DyTbMn8C2 (P6/mmm)

The starting structure is that of TbCo4B (P6/mmm), with the Tb on one of its sites replaced by Dy, Co replaced by Mn, and B replaced by C.

Method
VASP relaxed the atoms and the lattice in PBE, with PBE PAW potentials (C, Mn_pv, Tb_3, Dy_3), a 520 eV cutoff, Gaussian smearing of 0.1 eV and 6×6×2 k-points along the computed cell's own vectors. The spins are collinear and spin–orbit coupling is left out, so no moment has an orbital part. An atom's moment is the part within a sphere round it, so the atoms' moments needn't add up to the cell's. In a test, such moments on V to Ni lay typically 0.2 to 0.4 μB from measured ordered moments. In a test, a search of spin orders like the one below ended with antiparallel spins for three in four known antiferromagnets, and with parallel ones for seven in eight ferromagnets.

Computing times, on virtual CPUs of a shared server
Method | k-points | Work | Runs | Total CPU time
PBE (VASP) | 6×6×2 | 1 cell of 24 atoms, relaxed | 16 | 62 h
A total includes any relaxation, mostly from another method's geometry, and further runs for band edges, spin states, other properties or references, whose cells and meshes can differ.

The 4f electrons of Tb are frozen in the core, as in Tb³⁺, so no computed moment includes theirs. By Hund's rules the free ion has 9 μB, from spin and orbit together, and a crystal's field can lower that. The 4f electrons of Dy are frozen in the core, as in Dy³⁺, so no computed moment includes theirs. By Hund's rules the free ion has 10 μB, from spin and orbit together, and a crystal's field can lower that. The PBE formation energy is against the pure elements, each relaxed by the same method, and has no fitted corrections. In a test on known compounds, such values lay typically 0.05 eV per atom from measured enthalpies, and over 0.18 in one case of ten. It doesn't show whether the crystal is stable against other compounds.

Structure
The crystal is hexagonal (P6/mmm). Its 24-atom cell in fractional coordinates:
a, b, c = 5.152, 5.152, 13.588 Å; α, β, γ = 90°, 90°, 120°
C 0.6667 0.3333 0.25
C 0.3333 0.6667 0.25
C 0.6667 0.3333 0.75
C 0.3333 0.6667 0.75
Mn 0.6667 0.3333 0
Mn 0.3333 0.6667 0
Mn 0.5 0.5 0.3521
Mn 0.5 0 0.3521
Mn 0 0.5 0.3521
Mn 0.5 0.5 0.1479
Mn 0.5 0 0.1479
Mn 0 0.5 0.1479
Mn 0.6667 0.3333 0.5
Mn 0.3333 0.6667 0.5
Mn 0.5 0.5 0.8521
Mn 0.5 0 0.8521
Mn 0 0.5 0.8521
Mn 0.5 0.5 0.6479
Mn 0.5 0 0.6479
Mn 0 0.5 0.6479
Tb 0 0 0.25
Tb 0 0 0.75
Dy 0 0 0
Dy 0 0 0.5

Spin moments in μB, without the 4f electrons of Tb and Dy, in the same order of atoms:
PBE: 0.00 0.00 0.00 0.00 −2.38 −2.38 −1.82 −1.82 −1.82 1.82 1.82 1.82 2.38 2.38 1.82 1.82 1.82 −1.82 −1.82 −1.82 0.00 0.00 −0.25 0.25

Results
Net spin moment of the 24-atom cell, without the 4f electrons of Tb and Dy: PBE gives 0.00 μB
Formation energy: PBE gives −0.048 eV/atom
Volume: PBE gives 13.01 Å³ per atom

In PBE the state given has antiparallel spins that cancel, and no gap or one of under 0.1 eV. Its spins started with sizes of 4 μB on Mn. The cell was doubled to hold this order. The crystal was first relaxed from a start with parallel spins, and two other patterns of signs were then tried at that geometry. The lower lay 79 meV per atom of Mn below the first state, so it was relaxed in its turn and is the one given. The first had parallel spins, with a net moment of 21.81 μB for this cell. An order that wasn't tried may lie lower. The relaxation kept the symmetry of the atoms and their starting spins. Any distortions of under 0.02 Å were then averaged out.